GdCoAgB2 (I-4m2)

GdCoAgB2 was derived from ErCoCuB2 (I-4m2; itself made from ErCo2B2 by substitution) by replacing Cu by Ag, then replacing Er by Gd.

How was it computed?
The geometry is from PBEsol (VASP, 520 eV cutoff) under symmetry constraints. Single-point runs followed with r2SCAN (VASP). Values from the machine-learned potential PET-OMat-S follow a separate relaxation.

Computing times, on virtual CPUs of a shared server
Method | k-points | One run
PBEsol (VASP) | 10×10×10 | 75 s on 6 CPUs
r2SCAN (VASP) | 10×10×10 | 7.2 min on 6 CPUs
PET-OMat-S | n/a | under 1 s on 1 CPU
One run is the wall time to compute the 5-atom cell from scratch, at fixed geometry with those k-points, plus any analysis of its bands, orbitals and charges, which differs between methods.

The density of states is a broadened average over interpolated bands, and can be 20% or more from the value at the Fermi level itself. PBEsol: Without U the 4f levels lie too near the Fermi level. r2SCAN: Without U the 4f levels lie too near the Fermi level. The spins were started parallel, and another order may lie lower.

Where are the atoms?
The crystal is tetragonal (I-4m2). Its primitive cell in JSON:
{"lattice_angstrom": [[-3.7133, 0.0, 0.0], [0.0, 3.7133, 0.0], [1.8567, -1.8567, -4.5414]], "species": ["B", "B", "Co", "Ag", "Gd"], "fractional": [[0.597, 0.597, 0.1939], [0.403, 0.403, 0.8061], [0.25, 0.75, 0.5], [0.75, 0.25, 0.5], [0.0, 0.0, 0.0]]}

What does the calculation predict?
Property | PBEsol | PET-OMat-S | r2SCAN
Formation energy (eV/atom) | −0.082 | −0.028 | n/a
Spin moment per atom (μB) | 1.55 | n/a | 1.70
Volume per atom (Å³) | 12.52 | 13.02 | n/a
Bulk modulus (GPa) | n/a | 145 | n/a
Density of states at E_F (states/eV per atom) | 0.73 | n/a | 0.55

It has no band gap in PBEsol.

What is known of its stability?
At 0 K, PET-OMat-S finds no imaginary vibration in a supercell of 40 atoms.